Trigonal Ga3Al2P3Bi2 from first principles

Ga3Al2P3Bi2 was modelled from Ga3Al2Sb3Bi2 (R3m; itself made from GaSb by substitution) by replacing Sb by P.

PBEsol: plane-wave DFT (VASP), gave the structure
MACE-MPA-0: machine-learned potential, relaxed for itself

Computing times, on virtual CPUs of a shared server
Method | k-points | One run
PBEsol (VASP) | 9×9×9 | 2.7 min on 12 CPUs
MACE-MPA-0 | n/a | under 1 s on 1 CPU
One run is the wall time to compute the 10-atom cell from scratch, at fixed geometry with those k-points, plus any analysis of its bands, orbitals and charges, which differs between methods.

The density of states is a broadened average over interpolated bands, and can be 20% or more from the value at the Fermi level itself. The formation energy's elemental references include orthorhombic P.

The crystal is trigonal (R3m). Its primitive cell in fractional coordinates:
a, b, c = 4.08, 4.08, 17.129 Å; α, β, γ = 90°, 96.84°, 120°
Al 0.2143 0.6072 0.8215
Al 0.6077 0.8038 0.4115
Ga 0.0008 0.0004 0.0011
Ga 0.3937 0.1968 0.5905
Ga 0.7872 0.3936 0.1808
P 0.3069 0.6535 0.9604
P 0.7004 0.8502 0.5505
P 0.0939 0.047 0.1409
Bi 0.5008 0.2504 0.7512
Bi 0.8944 0.4472 0.3416

Property | Method and value
Formation energy (eV/atom) | PBEsol gives −0.093, MACE-MPA-0 gives −0.162
Volume per atom (Å³) | PBEsol gives 24.46, MACE-MPA-0 gives 25.49
Bulk modulus (GPa) | MACE-MPA-0 gives 54
Density of states at E_F (states/eV per atom) | PBEsol gives 0.14

It has no band gap in PBEsol, and the states at the Fermi level are mainly Bi p and Ga s.

At 0 K, MACE-MPA-0 finds no imaginary vibration in a supercell of 40 atoms.